Relaxed structures: LaSc2Ga3

Biaxial strain was applied to LaSc2Ga3 in the (001) plane. Positive strain is tensile. Indices refer to the conventional cell of the ordered crystal (P4/mmm). The atoms and the rest of the lattice relaxed, so that the only stress is the imposed one.

LaSc2Ga3 (P4/mmm), relaxed in rev-vdW-DF2 (VASP):
{"group": "P4/mmm", "cell": {"a": 3.455, "c": 10.496}, "sites": [["Ga", "1d", 0.5, 0.5, 0.5], ["Ga", "2h", 0.5, 0.5, 0.2011], ["La", "1a", 0, 0, 0], ["Sc", "2g", 0, 0, 0.3478]]}

LaSc2Ga3 (P4/mmm), relaxed in r2SCAN+D3(BJ)-ATM (our DFT code):
{"group": "P4/mmm", "cell": {"a": 3.451, "c": 10.489}, "sites": [["Ga", "1d", 0.5, 0.5, 0.5], ["Ga", "2h", 0.5, 0.5, 0.2025], ["La", "1a", 0, 0, 0], ["Sc", "2g", 0, 0, 0.3482]]}

LaSc2Ga3 (P4/mmm), relaxed in HSE06 (our DFT code):
{"group": "P4/mmm", "cell": {"a": 3.472, "c": 10.588}, "sites": [["Ga", "1d", 0.5, 0.5, 0.5], ["Ga", "2h", 0.5, 0.5, 0.2005], ["La", "1a", 0, 0, 0], ["Sc", "2g", 0, 0, 0.3477]]}

LaSc2Ga3 (P4/mmm), relaxed in HISS (our DFT code):
{"group": "P4/mmm", "cell": {"a": 3.466, "c": 10.572}, "sites": [["Ga", "1d", 0.5, 0.5, 0.5], ["Ga", "2h", 0.5, 0.5, 0.2013], ["La", "1a", 0, 0, 0], ["Sc", "2g", 0, 0, 0.3479]]}

LaSc2Ga3 (P4/mmm), relaxed in vdW-DF-cx (SIESTA):
{"group": "P4/mmm", "cell": {"a": 3.448, "c": 10.493}, "sites": [["Ga", "1d", 0.5, 0.5, 0.5], ["Ga", "2h", 0.5, 0.5, 0.201], ["La", "1a", 0, 0, 0], ["Sc", "2g", 0, 0, 0.3474]]}

LaSc2Ga3 (P4/mmm), -1.6% biaxial strain in the (001) plane, relaxed in r2SCAN (our DFT code):
{"group": "P4/mmm", "cell": {"a": 3.413, "c": 10.703}, "sites": [["Ga", "1d", 0.5, 0.5, 0.5], ["Ga", "2h", 0.5, 0.5, 0.2014], ["La", "1a", 0, 0, 0], ["Sc", "2g", 0, 0, 0.3482]]}

LaSc2Ga3 (P4/mmm), -1.6% biaxial strain in the (001) plane, relaxed in PBEsol (our DFT code):
{"group": "P4/mmm", "cell": {"a": 3.371, "c": 10.619}, "sites": [["Ga", "1d", 0.5, 0.5, 0.5], ["Ga", "2h", 0.5, 0.5, 0.1997], ["La", "1a", 0, 0, 0], ["Sc", "2g", 0, 0, 0.3477]]}

LaSc2Ga3 (P4/mmm), -1.6% biaxial strain in the (001) plane, relaxed in rev-vdW-DF2 (VASP):
{"group": "P4/mmm", "cell": {"a": 3.4, "c": 10.674}, "sites": [["Ga", "1d", 0.5, 0.5, 0.5], ["Ga", "2h", 0.5, 0.5, 0.2001], ["La", "1a", 0, 0, 0], ["Sc", "2g", 0, 0, 0.3479]]}

LaSc2Ga3 (P4/mmm), -1.6% biaxial strain in the (001) plane, relaxed in r2SCAN+D3(BJ)-ATM (our DFT code):
{"group": "P4/mmm", "cell": {"a": 3.396, "c": 10.655}, "sites": [["Ga", "1d", 0.5, 0.5, 0.5], ["Ga", "2h", 0.5, 0.5, 0.2014], ["La", "1a", 0, 0, 0], ["Sc", "2g", 0, 0, 0.3484]]}

LaSc2Ga3 (P4/mmm), -1.6% biaxial strain in the (001) plane, relaxed in HSE06 (our DFT code):
{"group": "P4/mmm", "cell": {"a": 3.417, "c": 10.748}, "sites": [["Ga", "1d", 0.5, 0.5, 0.5], ["Ga", "2h", 0.5, 0.5, 0.1996], ["La", "1a", 0, 0, 0], ["Sc", "2g", 0, 0, 0.3477]]}

LaSc2Ga3 (P4/mmm), -1.6% biaxial strain in the (001) plane, relaxed in HISS (our DFT code):
{"group": "P4/mmm", "cell": {"a": 3.411, "c": 10.731}, "sites": [["Ga", "1d", 0.5, 0.5, 0.5], ["Ga", "2h", 0.5, 0.5, 0.2004], ["La", "1a", 0, 0, 0], ["Sc", "2g", 0, 0, 0.348]]}

LaSc2Ga3 (P4/mmm), -0.8% biaxial strain in the (001) plane, relaxed in r2SCAN (our DFT code):
{"group": "P4/mmm", "cell": {"a": 3.441, "c": 10.615}, "sites": [["Ga", "1d", 0.5, 0.5, 0.5], ["Ga", "2h", 0.5, 0.5, 0.2019], ["La", "1a", 0, 0, 0], ["Sc", "2g", 0, 0, 0.3482]]}

LaSc2Ga3 (P4/mmm), -0.8% biaxial strain in the (001) plane, relaxed in PBEsol (our DFT code):
{"group": "P4/mmm", "cell": {"a": 3.399, "c": 10.524}, "sites": [["Ga", "1d", 0.5, 0.5, 0.5], ["Ga", "2h", 0.5, 0.5, 0.2003], ["La", "1a", 0, 0, 0], ["Sc", "2g", 0, 0, 0.3477]]}

LaSc2Ga3 (P4/mmm), -0.8% biaxial strain in the (001) plane, relaxed in rev-vdW-DF2 (VASP):
{"group": "P4/mmm", "cell": {"a": 3.427, "c": 10.582}, "sites": [["Ga", "1d", 0.5, 0.5, 0.5], ["Ga", "2h", 0.5, 0.5, 0.2007], ["La", "1a", 0, 0, 0], ["Sc", "2g", 0, 0, 0.3479]]}

LaSc2Ga3 (P4/mmm), -0.8% biaxial strain in the (001) plane, relaxed in r2SCAN+D3(BJ)-ATM (our DFT code):
{"group": "P4/mmm", "cell": {"a": 3.424, "c": 10.569}, "sites": [["Ga", "1d", 0.5, 0.5, 0.5], ["Ga", "2h", 0.5, 0.5, 0.202], ["La", "1a", 0, 0, 0], ["Sc", "2g", 0, 0, 0.3483]]}

LaSc2Ga3 (P4/mmm), -0.8% biaxial strain in the (001) plane, relaxed in HSE06 (our DFT code):
{"group": "P4/mmm", "cell": {"a": 3.445, "c": 10.665}, "sites": [["Ga", "1d", 0.5, 0.5, 0.5], ["Ga", "2h", 0.5, 0.5, 0.2001], ["La", "1a", 0, 0, 0], ["Sc", "2g", 0, 0, 0.3477]]}

LaSc2Ga3 (P4/mmm), -0.8% biaxial strain in the (001) plane, relaxed in HISS (our DFT code):
{"group": "P4/mmm", "cell": {"a": 3.439, "c": 10.649}, "sites": [["Ga", "1d", 0.5, 0.5, 0.5], ["Ga", "2h", 0.5, 0.5, 0.2009], ["La", "1a", 0, 0, 0], ["Sc", "2g", 0, 0, 0.3479]]}

LaSc2Ga3 (P4/mmm), +0.8% biaxial strain in the (001) plane, relaxed in r2SCAN (our DFT code):
{"group": "P4/mmm", "cell": {"a": 3.496, "c": 10.451}, "sites": [["Ga", "1d", 0.5, 0.5, 0.5], ["Ga", "2h", 0.5, 0.5, 0.2029], ["La", "1a", 0, 0, 0], ["Sc", "2g", 0, 0, 0.348]]}

LaSc2Ga3 (P4/mmm), +0.8% biaxial strain in the (001) plane, relaxed in PBEsol (our DFT code):
{"group": "P4/mmm", "cell": {"a": 3.453, "c": 10.348}, "sites": [["Ga", "1d", 0.5, 0.5, 0.5], ["Ga", "2h", 0.5, 0.5, 0.2013], ["La", "1a", 0, 0, 0], ["Sc", "2g", 0, 0, 0.3475]]}

LaSc2Ga3 (P4/mmm), +0.8% biaxial strain in the (001) plane, relaxed in rev-vdW-DF2 (VASP):
{"group": "P4/mmm", "cell": {"a": 3.483, "c": 10.408}, "sites": [["Ga", "1d", 0.5, 0.5, 0.5], ["Ga", "2h", 0.5, 0.5, 0.2015], ["La", "1a", 0, 0, 0], ["Sc", "2g", 0, 0, 0.3477]]}

LaSc2Ga3 (P4/mmm), +0.8% biaxial strain in the (001) plane, relaxed in r2SCAN+D3(BJ)-ATM (our DFT code):
{"group": "P4/mmm", "cell": {"a": 3.479, "c": 10.406}, "sites": [["Ga", "1d", 0.5, 0.5, 0.5], ["Ga", "2h", 0.5, 0.5, 0.2029], ["La", "1a", 0, 0, 0], ["Sc", "2g", 0, 0, 0.348]]}

LaSc2Ga3 (P4/mmm), +0.8% biaxial strain in the (001) plane, relaxed in HSE06 (our DFT code):
{"group": "P4/mmm", "cell": {"a": 3.5, "c": 10.507}, "sites": [["Ga", "1d", 0.5, 0.5, 0.5], ["Ga", "2h", 0.5, 0.5, 0.2009], ["La", "1a", 0, 0, 0], ["Sc", "2g", 0, 0, 0.3476]]}

LaSc2Ga3 (P4/mmm), +0.8% biaxial strain in the (001) plane, relaxed in HISS (our DFT code):
{"group": "P4/mmm", "cell": {"a": 3.494, "c": 10.491}, "sites": [["Ga", "1d", 0.5, 0.5, 0.5], ["Ga", "2h", 0.5, 0.5, 0.2018], ["La", "1a", 0, 0, 0], ["Sc", "2g", 0, 0, 0.3478]]}

LaSc2Ga3 (P4/mmm), +1.6% biaxial strain in the (001) plane, relaxed in r2SCAN (our DFT code):
{"group": "P4/mmm", "cell": {"a": 3.524, "c": 10.369}, "sites": [["Ga", "1d", 0.5, 0.5, 0.5], ["Ga", "2h", 0.5, 0.5, 0.2033], ["La", "1a", 0, 0, 0], ["Sc", "2g", 0, 0, 0.3478]]}

LaSc2Ga3 (P4/mmm), +1.6% biaxial strain in the (001) plane, relaxed in PBEsol (our DFT code):
{"group": "P4/mmm", "cell": {"a": 3.481, "c": 10.262}, "sites": [["Ga", "1d", 0.5, 0.5, 0.5], ["Ga", "2h", 0.5, 0.5, 0.2017], ["La", "1a", 0, 0, 0], ["Sc", "2g", 0, 0, 0.3473]]}

LaSc2Ga3 (P4/mmm), +1.6% biaxial strain in the (001) plane, relaxed in rev-vdW-DF2 (VASP):
{"group": "P4/mmm", "cell": {"a": 3.51, "c": 10.324}, "sites": [["Ga", "1d", 0.5, 0.5, 0.5], ["Ga", "2h", 0.5, 0.5, 0.2019], ["La", "1a", 0, 0, 0], ["Sc", "2g", 0, 0, 0.3475]]}

LaSc2Ga3 (P4/mmm), +1.6% biaxial strain in the (001) plane, relaxed in r2SCAN+D3(BJ)-ATM (our DFT code):
{"group": "P4/mmm", "cell": {"a": 3.506, "c": 10.324}, "sites": [["Ga", "1d", 0.5, 0.5, 0.5], ["Ga", "2h", 0.5, 0.5, 0.2033], ["La", "1a", 0, 0, 0], ["Sc", "2g", 0, 0, 0.3478]]}

LaSc2Ga3 (P4/mmm), +1.6% biaxial strain in the (001) plane, relaxed in HSE06 (our DFT code):
{"group": "P4/mmm", "cell": {"a": 3.528, "c": 10.428}, "sites": [["Ga", "1d", 0.5, 0.5, 0.5], ["Ga", "2h", 0.5, 0.5, 0.2013], ["La", "1a", 0, 0, 0], ["Sc", "2g", 0, 0, 0.3475]]}

LaSc2Ga3 (P4/mmm), +1.6% biaxial strain in the (001) plane, relaxed in HISS (our DFT code):
{"group": "P4/mmm", "cell": {"a": 3.522, "c": 10.413}, "sites": [["Ga", "1d", 0.5, 0.5, 0.5], ["Ga", "2h", 0.5, 0.5, 0.2022], ["La", "1a", 0, 0, 0], ["Sc", "2g", 0, 0, 0.3477]]}

LaSc2Ga3 (P4/mmm), +1.6% biaxial strain in the (001) plane, relaxed in vdW-DF-cx (SIESTA):
{"group": "P4/mmm", "cell": {"a": 3.504, "c": 10.312}, "sites": [["Ga", "1d", 0.5, 0.5, 0.5], ["Ga", "2h", 0.5, 0.5, 0.202], ["La", "1a", 0, 0, 0], ["Sc", "2g", 0, 0, 0.3471]]}

LaSc2Ga3 (P4/mmm), +1.6% biaxial strain in the (001) plane, other dimensions held, relaxed in r2SCAN (our DFT code):
{"group": "P4/mmm", "cell": {"a": 3.524, "c": 10.534}, "sites": [["Ga", "1d", 0.5, 0.5, 0.5], ["Ga", "2h", 0.5, 0.5, 0.203], ["La", "1a", 0, 0, 0], ["Sc", "2g", 0, 0, 0.3481]]}

LaSc2Ga3 (P4/mmm), +1.6% biaxial strain in the (001) plane, other dimensions held, relaxed in PBEsol (our DFT code):
{"group": "P4/mmm", "cell": {"a": 3.481, "c": 10.434}, "sites": [["Ga", "1d", 0.5, 0.5, 0.5], ["Ga", "2h", 0.5, 0.5, 0.2014], ["La", "1a", 0, 0, 0], ["Sc", "2g", 0, 0, 0.3476]]}

LaSc2Ga3 (P4/mmm), +1.6% biaxial strain in the (001) plane, other dimensions held, relaxed in rev-vdW-DF2 (VASP):
{"group": "P4/mmm", "cell": {"a": 3.51, "c": 10.493}, "sites": [["Ga", "1d", 0.5, 0.5, 0.5], ["Ga", "2h", 0.5, 0.5, 0.2016], ["La", "1a", 0, 0, 0], ["Sc", "2g", 0, 0, 0.3479]]}

LaSc2Ga3 (P4/mmm), +1.6% biaxial strain in the (001) plane, other dimensions held, relaxed in r2SCAN+D3(BJ)-ATM (our DFT code):
{"group": "P4/mmm", "cell": {"a": 3.506, "c": 10.487}, "sites": [["Ga", "1d", 0.5, 0.5, 0.5], ["Ga", "2h", 0.5, 0.5, 0.203], ["La", "1a", 0, 0, 0], ["Sc", "2g", 0, 0, 0.3482]]}

LaSc2Ga3 (P4/mmm), +1.6% biaxial strain in the (001) plane, other dimensions held, relaxed in HSE06 (our DFT code):
{"group": "P4/mmm", "cell": {"a": 3.528, "c": 10.584}, "sites": [["Ga", "1d", 0.5, 0.5, 0.5], ["Ga", "2h", 0.5, 0.5, 0.201], ["La", "1a", 0, 0, 0], ["Sc", "2g", 0, 0, 0.3478]]}

LaSc2Ga3 (P4/mmm), +1.6% biaxial strain in the (001) plane, other dimensions held, relaxed in HISS (our DFT code):
{"group": "P4/mmm", "cell": {"a": 3.522, "c": 10.569}, "sites": [["Ga", "1d", 0.5, 0.5, 0.5], ["Ga", "2h", 0.5, 0.5, 0.2019], ["La", "1a", 0, 0, 0], ["Sc", "2g", 0, 0, 0.348]]}
